Relaxed structures: Ag12CuIn3

A uniaxial stress strained Ag12CuIn3 along [110]. Positive strain is tensile. The atoms and the rest of the lattice relaxed, so that the only stress is the imposed one.

Ag12CuIn3 (P4/mmm), relaxed in PBEsol (VASP):
{"group": "P4/mmm", "cell": {"a": 4.106, "c": 16.265}, "sites": [["Ag", "1c", 0.5, 0.5, 0], ["Ag", "1d", 0.5, 0.5, 0.5], ["Ag", "2h", 0.5, 0.5, 0.2425], ["Ag", "4i", 0, 0.5, 0.1146], ["Ag", "4i", 0, 0.5, 0.3711], ["Cu", "1a", 0, 0, 0], ["In", "1b", 0, 0, 0.5], ["In", "2g", 0, 0, 0.2417]]}

Ag12CuIn3 (P4/mmm), -2.4% uniaxial strain along [110], relaxed in r2SCAN (VASP):
{"group": "Cmmm", "cell": {"a": 5.729, "b": 5.877, "c": 16.731}, "sites": [["Ag", "2b", 0, 0.5, 0], ["Ag", "2c", 0, 0.5, 0.5], ["Ag", "4l", 0, 0.5, 0.2431], ["Ag", "8m", 0.25, 0.25, 0.1146], ["Ag", "8m", 0.25, 0.25, 0.3715], ["Cu", "2a", 0, 0, 0], ["In", "2d", 0, 0, 0.5], ["In", "4k", 0, 0, 0.242]]}

Ag12CuIn3 (P4/mmm), -2.4% uniaxial strain along [110], relaxed in PBEsol (VASP):
{"group": "Cmmm", "cell": {"a": 5.668, "b": 5.807, "c": 16.537}, "sites": [["Ag", "2b", 0, 0.5, 0], ["Ag", "2c", 0, 0.5, 0.5], ["Ag", "4l", 0, 0.5, 0.2432], ["Ag", "8m", 0.25, 0.25, 0.115], ["Ag", "8m", 0.25, 0.25, 0.3715], ["Cu", "2a", 0, 0, 0], ["In", "2d", 0, 0, 0.5], ["In", "4k", 0, 0, 0.2422]]}

Ag12CuIn3 (P4/mmm), -1.2% uniaxial strain along [110], relaxed in r2SCAN (VASP):
{"group": "Cmmm", "cell": {"a": 5.8, "b": 5.875, "c": 16.604}, "sites": [["Ag", "2b", 0, 0.5, 0], ["Ag", "2c", 0, 0.5, 0.5], ["Ag", "4l", 0, 0.5, 0.2428], ["Ag", "8m", 0.25, 0.25, 0.1145], ["Ag", "8m", 0.25, 0.25, 0.3713], ["Cu", "2a", 0, 0, 0], ["In", "2d", 0, 0, 0.5], ["In", "4k", 0, 0, 0.2418]]}

Ag12CuIn3 (P4/mmm), -1.2% uniaxial strain along [110], relaxed in PBEsol (VASP):
{"group": "Cmmm", "cell": {"a": 5.737, "b": 5.81, "c": 16.39}, "sites": [["Ag", "2b", 0, 0.5, 0], ["Ag", "2c", 0, 0.5, 0.5], ["Ag", "4l", 0, 0.5, 0.2428], ["Ag", "8m", 0.25, 0.25, 0.1148], ["Ag", "8m", 0.25, 0.25, 0.3713], ["Cu", "2a", 0, 0, 0], ["In", "2d", 0, 0, 0.5], ["In", "4k", 0, 0, 0.2419]]}

Ag12CuIn3 (P4/mmm), +1.2% uniaxial strain along [110], relaxed in r2SCAN (VASP):
{"group": "Cmmm", "cell": {"a": 5.872, "b": 5.941, "c": 16.35}, "sites": [["Ag", "2b", 0, 0.5, 0], ["Ag", "2c", 0, 0.5, 0.5], ["Ag", "4l", 0, 0.5, 0.2421], ["Ag", "8m", 0.25, 0.25, 0.114], ["Ag", "8m", 0.25, 0.25, 0.3708], ["Cu", "2a", 0, 0, 0], ["In", "2d", 0, 0, 0.5], ["In", "4k", 0, 0, 0.2413]]}

Ag12CuIn3 (P4/mmm), +1.2% uniaxial strain along [110], relaxed in PBEsol (VASP):
{"group": "Cmmm", "cell": {"a": 5.811, "b": 5.877, "c": 16.113}, "sites": [["Ag", "2b", 0, 0.5, 0], ["Ag", "2c", 0, 0.5, 0.5], ["Ag", "4l", 0, 0.5, 0.2422], ["Ag", "8m", 0.25, 0.25, 0.1143], ["Ag", "8m", 0.25, 0.25, 0.3709], ["Cu", "2a", 0, 0, 0], ["In", "2d", 0, 0, 0.5], ["In", "4k", 0, 0, 0.2413]]}

Ag12CuIn3 (P4/mmm), +2.4% uniaxial strain along [110], relaxed in r2SCAN (VASP):
{"group": "Cmmm", "cell": {"a": 5.886, "b": 6.011, "c": 16.154}, "sites": [["Ag", "2b", 0, 0.5, 0], ["Ag", "2c", 0, 0.5, 0.5], ["Ag", "4l", 0, 0.5, 0.2419], ["Ag", "8m", 0.25, 0.25, 0.1139], ["Ag", "8m", 0.25, 0.25, 0.3707], ["Cu", "2a", 0, 0, 0], ["In", "2d", 0, 0, 0.5], ["In", "4k", 0, 0, 0.2411]]}

Ag12CuIn3 (P4/mmm), +2.4% uniaxial strain along [110], relaxed in PBEsol (VASP):
{"group": "Cmmm", "cell": {"a": 5.822, "b": 5.946, "c": 15.936}, "sites": [["Ag", "2b", 0, 0.5, 0], ["Ag", "2c", 0, 0.5, 0.5], ["Ag", "4l", 0, 0.5, 0.2419], ["Ag", "8m", 0.25, 0.25, 0.1141], ["Ag", "8m", 0.25, 0.25, 0.3708], ["Cu", "2a", 0, 0, 0], ["In", "2d", 0, 0, 0.5], ["In", "4k", 0, 0, 0.2411]]}

Ag12CuIn3 (P4/mmm), +2.4% uniaxial strain along [110], other dimensions held, relaxed in r2SCAN (VASP):
{"group": "Cmmm", "cell": {"a": 5.87, "b": 6.011, "c": 16.488}, "sites": [["Ag", "2b", 0, 0.5, 0], ["Ag", "2c", 0, 0.5, 0.5], ["Ag", "4l", 0, 0.5, 0.242], ["Ag", "8m", 0.25, 0.25, 0.1138], ["Ag", "8m", 0.25, 0.25, 0.3708], ["Cu", "2a", 0, 0, 0], ["In", "2d", 0, 0, 0.5], ["In", "4k", 0, 0, 0.2411]]}

Ag12CuIn3 (P4/mmm), +2.4% uniaxial strain along [110], other dimensions held, relaxed in PBEsol (VASP):
{"group": "Cmmm", "cell": {"a": 5.807, "b": 5.946, "c": 16.265}, "sites": [["Ag", "2b", 0, 0.5, 0], ["Ag", "2c", 0, 0.5, 0.5], ["Ag", "4l", 0, 0.5, 0.2421], ["Ag", "8m", 0.25, 0.25, 0.1141], ["Ag", "8m", 0.25, 0.25, 0.3709], ["Cu", "2a", 0, 0, 0], ["In", "2d", 0, 0, 0.5], ["In", "4k", 0, 0, 0.2412]]}
